Relaxed structures: SnGeSi2O8

In SnGeSi2O8, every Ge atom was replaced by Ti or Zr. Each began in the structure of SnGeSi2O8, and the atoms and the lattice relaxed within its symmetry.

SnGeSi2O8 (I-4m2), relaxed in PBEsol (VASP):
{"group": "I-4m2", "cell": {"a": 6.277, "c": 6.098}, "sites": [["Ge", "2a", 0, 0, 0], ["O", "8i", 0, 0.1857, 0.3141], ["O", "8i", 0, 0.3031, 0.9304], ["Si", "2b", 0, 0, 0.5], ["Si", "2d", 0, 0.5, 0.75], ["Sn", "2c", 0, 0.5, 0.25]]}

SnGeSi2O8 (I-4m2), relaxed in PBE (CP2K):
{"group": "I-4m2", "cell": {"a": 6.376, "c": 6.18}, "sites": [["Ge", "2a", 0, 0, 0], ["O", "8i", 0, 0.1836, 0.3144], ["O", "8i", 0, 0.3062, 0.9298], ["Si", "2b", 0, 0, 0.5], ["Si", "2d", 0, 0.5, 0.75], ["Sn", "2c", 0, 0.5, 0.25]]}

SnTiSi2O8 (I-4m2), relaxed in PBE (CP2K):
{"group": "I-4m2", "cell": {"a": 6.471, "c": 6.065}, "sites": [["O", "8i", 0, 0.1808, 0.3108], ["O", "8i", 0, 0.3075, 0.9282], ["Si", "2b", 0, 0, 0.5], ["Si", "2d", 0, 0.5, 0.75], ["Sn", "2c", 0, 0.5, 0.25], ["Ti", "2a", 0, 0, 0]]}

SnZrSi2O8 (I-4m2), relaxed in PBE (CP2K):
{"group": "I-4m2", "cell": {"a": 6.663, "c": 6.104}, "sites": [["O", "8i", 0, 0.1812, 0.3164], ["O", "8i", 0, 0.3156, 0.929], ["Si", "2b", 0, 0, 0.5], ["Si", "2d", 0, 0.5, 0.75], ["Sn", "2c", 0, 0.5, 0.25], ["Zr", "2a", 0, 0, 0]]}

SnZrSi2O8 (I-4m2), held on the lattice of SnGeSi2O8, relaxed in PBEsol (VASP):
{"group": "I-4m2", "cell": {"a": 6.277, "c": 6.098}, "sites": [["O", "8i", 0, 0.1873, 0.318], ["O", "8i", 0, 0.3129, 0.9292], ["Si", "2b", 0, 0, 0.5], ["Si", "2d", 0, 0.5, 0.75], ["Sn", "2c", 0, 0.5, 0.25], ["Zr", "2a", 0, 0, 0]]}

SnZrSi2O8 (I-4m2), held on the lattice of SnGeSi2O8, relaxed in PBE (CP2K):
{"group": "I-4m2", "cell": {"a": 6.375, "c": 6.181}, "sites": [["O", "8i", 0, 0.1852, 0.3184], ["O", "8i", 0, 0.313, 0.9266], ["Si", "2b", 0, 0, 0.5], ["Si", "2d", 0, 0.5, 0.75], ["Sn", "2c", 0, 0.5, 0.25], ["Zr", "2a", 0, 0, 0]]}
